Tetragonal Mn8Fe5Ni3 from first principles

The starting structure is that of Fe13Co3 (P4/mmm), with Co replaced by Ni, and the Fe on one of its sites replaced by Mn.

Method
VASP relaxed the atoms and the lattice in PBE, with PBE PAW potentials (Mn_pv, Fe_pv, Ni_pv), a 520 eV cutoff, Gaussian smearing of 0.1 eV and 5×5×5 k-points along the computed cell's own vectors. The spins are collinear and spin–orbit coupling is left out, so no moment has an orbital part. An atom's moment is the part within a sphere round it, so the atoms' moments needn't add up to the cell's. In a test, such moments on V to Ni lay typically 0.2 to 0.4 μB from measured ordered moments.

Computing times, on virtual CPUs of a shared Intel Xeon server
Method | k-points | Work | Runs | Total CPU time
PBE (VASP) | 5×5×5 | 1 cell of 16 atoms, relaxed | 3 | 77 min
A total includes any relaxation, mostly from another method's geometry, and further runs for band edges, spin states, other properties or references, whose cells and meshes can differ.

The PBE formation energy is against the pure elements, each relaxed by the same method, and has no fitted corrections. In a test on known compounds, such values lay typically 0.05 eV per atom from measured enthalpies, and over 0.18 in one case of ten.

Structure
The crystal is tetragonal, P4/mmm (No. 123), with a = 5.705 Å, c = 5.725 Å. These and the sites are of the conventional cell, and the computed one has 16 atoms.

Element | Site | Position | Spin moment in PBE (μB)
Mn | 8r | 0.2482, 0.2482, 0.2523 | 2.77
Fe | 2e | 0, 1/2, 1/2 | 0.98
Fe | 1b | 0, 0, 1/2 | 0.73
Fe | 2f | 0, 1/2, 0 | 1.19
Ni | 1a | 0, 0, 0 | 0.86
Ni | 1d | 1/2, 1/2, 1/2 | 0.82
Ni | 1c | 1/2, 1/2, 0 | 0.81

Results
Net spin moment of the 16-atom cell: PBE gives 29.78 μB
Formation energy: PBE gives 0.099 eV/atom
Volume: PBE gives 11.65 Å³ per atom

In PBE the state given has parallel spins, and no gap or one of under 0.1 eV. Its spins started with sizes of 4 μB on Mn, 3 μB on Fe and 1.5 μB on Ni. The crystal was relaxed from a start with parallel spins. No other order was tried, so the true one is left open. The relaxation kept the symmetry of the atoms and their starting spins. Any distortions of under 0.02 Å were then averaged out.

As the formation energy is positive, the crystal is unstable against its elements in this method.